Relaxed structures: Sn5S4Se6

In Sn5S4Se6, every Sn atom was replaced by Ge or Mo. Each began in the structure of Sn5S4Se6, and the atoms and the lattice relaxed within its symmetry.

Sn5S4Se6 (P-3m1), relaxed in rev-vdW-DF2 (VASP):
{"group": "P-3m1", "cell": {"a": 3.794, "c": 30.004}, "sites": [["S", "2d", "1/3", "2/3", 0.5483], ["S", "2d", "1/3", "2/3", 0.7472], ["Se", "2d", "1/3", "2/3", 0.1574], ["Se", "2d", "1/3", "2/3", 0.3552], ["Se", "2d", "1/3", "2/3", 0.9506], ["Sn", "1b", 0, 0, 0.5], ["Sn", "2c", 0, 0, 0.1035], ["Sn", "2c", 0, 0, 0.3014]]}

Mo5S4Se6 (P-3m1), held on the lattice of Sn5S4Se6, spin-polarized, relaxed in rev-vdW-DF2 (VASP):
{"group": "P-3m1", "cell": {"a": 3.794, "c": 30.013}, "sites": [["Mo", "1b", 0, 0, 0.5], ["Mo", "2c", 0, 0, 0.1018], ["Mo", "2c", 0, 0, 0.2996], ["S", "2d", "1/3", "2/3", 0.5426], ["S", "2d", "1/3", "2/3", 0.7411], ["Se", "2d", "1/3", "2/3", 0.1508], ["Se", "2d", "1/3", "2/3", 0.3502], ["Se", "2d", "1/3", "2/3", 0.9472]]}
